Relaxed structures: NbSe2

In NbSe2, one Se atom in 16 was replaced by S, Cl or As. All runs used one cell of 24 atoms, in which the atoms and the lattice relaxed.

S substituting for Se in NbSe2 (P63/mmc), 1 in 16, relaxed in r2SCAN+D3(BJ):
{"group": "P3m1", "cell": {"a": 6.915, "c": 12.834}, "sites": [["Nb", "1a", 0, 0, 0.2508], ["Nb", "1c", "2/3", "1/3", 0.748], ["Nb", "3d", 0.0128, 0.5064, 0.251], ["Nb", "3d", 0.1587, 0.3175, 0.7474], ["S", "1a", 0, 0, 0.6275], ["Se", "1a", 0, 0, 0.8842], ["Se", "1c", "2/3", "1/3", 0.1256], ["Se", "1c", "2/3", "1/3", 0.3762], ["Se", "3d", 0.0017, 0.5009, 0.8754], ["Se", "3d", 0.0018, 0.5009, 0.6201], ["Se", "3d", 0.1654, 0.3308, 0.3817], ["Se", "3d", 0.1656, 0.3313, 0.1202]]}

S substituting for Se in NbSe2 (P63/mmc), 1 in 16, relaxed in rVV10:
{"group": "P3m1", "cell": {"a": 7.004, "c": 12.915}, "sites": [["Nb", "1a", 0, 0, 0.2507], ["Nb", "1c", "2/3", "1/3", 0.7482], ["Nb", "3d", 0.0018, 0.5009, 0.2507], ["Nb", "3d", 0.1594, 0.3189, 0.7476], ["S", "1a", 0, 0, 0.6273], ["Se", "1a", 0, 0, 0.8858], ["Se", "1c", "2/3", "1/3", 0.12], ["Se", "1c", "2/3", "1/3", 0.3811], ["Se", "3d", 0.0016, 0.5008, 0.6186], ["Se", "3d", 0.0016, 0.5008, 0.8773], ["Se", "3d", 0.1664, 0.3329, 0.3821], ["Se", "3d", 0.1667, 0.3333, 0.1193]]}

Cl substituting for Se in NbSe2 (P63/mmc), 1 in 16, relaxed in r2SCAN+D3(BJ):
{"group": "P3m1", "cell": {"a": 6.897, "c": 12.936}, "sites": [["Cl", "1a", 0, 0, 0.6297], ["Nb", "1a", 0, 0, 0.25], ["Nb", "1c", "2/3", "1/3", 0.7506], ["Nb", "3d", 0.0128, 0.5064, 0.2498], ["Nb", "3d", 0.1752, 0.3504, 0.7501], ["Se", "1a", 0, 0, 0.872], ["Se", "1c", "2/3", "1/3", 0.1253], ["Se", "1c", "2/3", "1/3", 0.3741], ["Se", "3d", 0.1653, 0.3306, 0.1199], ["Se", "3d", 0.1655, 0.3311, 0.3798], ["Se", "3d", 0.5001, 0.0002, 0.8801], ["Se", "3d", 0.5013, 0.0025, 0.6196]]}

Cl substituting for Se in NbSe2 (P63/mmc), 1 in 16, relaxed in rVV10:
{"group": "P3m1", "cell": {"a": 6.985, "c": 13.052}, "sites": [["Cl", "1a", 0, 0, 0.6289], ["Nb", "1a", 0, 0, 0.2504], ["Nb", "1c", "2/3", "1/3", 0.7505], ["Nb", "3d", 0.0003, 0.5001, 0.2499], ["Nb", "3d", 0.1752, 0.3505, 0.7499], ["Se", "1a", 0, 0, 0.873], ["Se", "1c", "2/3", "1/3", 0.1199], ["Se", "1c", "2/3", "1/3", 0.3798], ["Se", "3d", 0.0001, 0.5, 0.8814], ["Se", "3d", 0.1665, 0.3329, 0.1198], ["Se", "3d", 0.1667, 0.3334, 0.3802], ["Se", "3d", 0.5012, 0.0024, 0.6179]]}

As substituting for Se in NbSe2 (P63/mmc), 1 in 16, relaxed in r2SCAN+D3(BJ):
{"group": "P3m1", "cell": {"a": 6.934, "c": 12.761}, "sites": [["As", "1a", 0, 0, 0.6176], ["Nb", "1a", 0, 0, 0.2497], ["Nb", "1c", "2/3", "1/3", 0.7505], ["Nb", "3d", 0.0138, 0.5069, 0.2513], ["Nb", "3d", 0.1621, 0.3243, 0.7476], ["Se", "1a", 0, 0, 0.8823], ["Se", "1c", "2/3", "1/3", 0.1261], ["Se", "1c", "2/3", "1/3", 0.3764], ["Se", "3d", 0.0005, 0.5003, 0.8786], ["Se", "3d", 0.1647, 0.3294, 0.382], ["Se", "3d", 0.1657, 0.3314, 0.1196], ["Se", "3d", 0.5004, 0.0008, 0.6202]]}
